Computed properties of BaPbZrNbO6 (Pmmm)

This crystal was derived from Ba2ZrTiO6 (P4/mmm; itself made from BaTiO3 by substitution) by replacing 50% of the Ba by Pb in an ordered pattern, then replacing Ti by Nb.

Method
Structure relaxed by PBEsol in the program VASP. Relaxed separately: the machine-learned potential MACE-MPA-0.

Computing times, on virtual CPUs of a shared server
Method | k-points | One run
PBEsol (VASP) | 5×5×7 | 4.9 min on 1 CPU
r2SCAN (VASP) | 5×5×7 | 7.5 min on 2 CPUs
MACE-MPA-0 | n/a | under 1 s on 1 CPU
One run is the wall time to compute the 10-atom cell from scratch, at fixed geometry with those k-points, plus any analysis of its bands, orbitals and charges, which differs between methods.

A machine-learned potential finds that this structure, once disturbed, distorts and gains at least 7 meV per atom. The density of states is a broadened average over interpolated bands, and can be 20% or more from the value at the Fermi level itself.

Structure
The crystal is orthorhombic (Pmmm). Its primitive cell in POSCAR format:
BaPbZrNbO6
1.0
0 0 5.8592
-5.7796 0 0
0 -4.1134 0
O Nb Zr Pb Ba
6 1 1 1 1
Direct
0 0 0.5
0.7551 0.7561 0
0.7551 0.2439 0
0.5 0.5 0.5
0.2449 0.2439 0
0.2449 0.7561 0
0 0 0
0.5 0.5 0
0.5 0 0.5
0 0.5 0.5

Properties
Property | PBEsol | MACE-MPA-0
Formation energy (eV/atom) | −2.728 | −2.717
Volume per atom (Å³) | 13.93 | 14.68
Bulk modulus (GPa) | n/a | 155
Density of states at E_F (states/eV per atom) | 0.31 | n/a

It has no band gap in PBEsol, and the states at the Fermi level are mainly Nb d.

Stability
At 0 K, MACE-MPA-0 finds it unstable, with imaginary vibration at the zone centre (down to 89i cm⁻¹).